Relaxed structures: InP

In InP, one In atom in 27 was replaced by Ge or Pb. All runs used one cell of 54 atoms, in which the atoms and the lattice relaxed.

Ge substituting for In in InP (F-43m), 1 in 27, spin-polarized, relaxed in PBEsol:
{"group": "F-43m", "cell": {"a": 17.622}, "sites": [["Ge", "4a", 0, 0, 0], ["In", "16e", 0.1668, 0.1668, 0.6668], ["In", "16e", 0.1668, 0.1668, 0.3332], ["In", "24f", 0, 0, 0.3337], ["In", "48h", 0.0006, 0.166, 0.834], ["P", "4d", 0.25, 0.25, 0.75], ["P", "16e", 0.0793, 0.0793, 0.0793], ["P", "16e", 0.0834, 0.0834, 0.4166], ["P", "24g", 0.0831, 0.25, 0.25], ["P", "48h", 0.0832, 0.0832, 0.7498]]}

Pb substituting for In in InP (F-43m), 1 in 27, spin-polarized, relaxed in PBEsol:
{"group": "F-43m", "cell": {"a": 17.693}, "sites": [["In", "16e", 0.1665, 0.1665, 0.3335], ["In", "16e", 0.1667, 0.1667, 0.6667], ["In", "24f", 0, 0, 0.3335], ["In", "48h", 0.0007, 0.1677, 0.8323], ["P", "4d", 0.25, 0.25, 0.75], ["P", "16e", 0.0833, 0.0833, 0.4167], ["P", "16e", 0.0869, 0.0869, 0.0869], ["P", "24g", 0.0837, 0.25, 0.25], ["P", "48h", 0.0833, 0.0833, 0.7498], ["Pb", "4a", 0, 0, 0]]}
